Crystal record: HfTi3Si2Ge2 (Pmm2)

The starting structure is that of TiSi (Pmm2), with 1/2 of the Si replaced by Ge and 1/4 of the Ti replaced by Hf in one ordered arrangement.

We optimised the atoms and lattice with plane-wave PBE in GPAW, keeping the symmetry. For comparison we relaxed it with the machine-learned potential PET-OMAD-S and BLYP (VASP).

Computing times, on virtual CPUs of a shared server
Method | k-points | One run
PBE (GPAW) | 10×5×8 | 2.3 min on 8 CPUs
BLYP (VASP) | 10×5×8 | not given
SCAN (VASP) | 10×5×8 | not given
PET-OMAD-S | n/a | under 1 s on 1 CPU
One run is the wall time to compute the 8-atom cell from scratch, at fixed geometry with those k-points, plus any analysis of its bands, orbitals and charges, which differs between methods.

A machine-learned potential finds that this structure, once disturbed, distorts and gains at least 187 meV per atom. The density of states is a broadened average over interpolated bands, and can be 20% or more from the value at the Fermi level itself.

The crystal is orthorhombic (Pmm2). Its primitive cell in POSCAR format:
HfTi3Si2Ge2
1.0
3.7405 0 0
0 7.5474 0
0 0 4.6208
Si Ti Ge Hf
2 3 2 1
Direct
0.5 0.2477 0.0406
0.5 0.7523 0.0406
0 0.5 0.0131
0.5 0 0.5888
0 0 0.0834
0 0.7607 0.5635
0 0.2393 0.5635
0.5 0.5 0.5126

At 0 K, PET-OMAD-S finds it unstable, with imaginary vibration in a supercell of 32 atoms (down to 33i cm⁻¹).

Method | Formation energy (eV/atom) | Volume per atom (Å³) | Bulk modulus (GPa) | Density of states at E_F (states/eV per atom)
PBE | −0.453 | 16.31 | n/a | 0.52
PET-OMAD-S | −0.544 | 15.71 | 126 | n/a
BLYP | −0.278 | 17.35 | n/a | 0.51

It has no band gap in PBE, and the states at the Fermi level are mainly Ti d.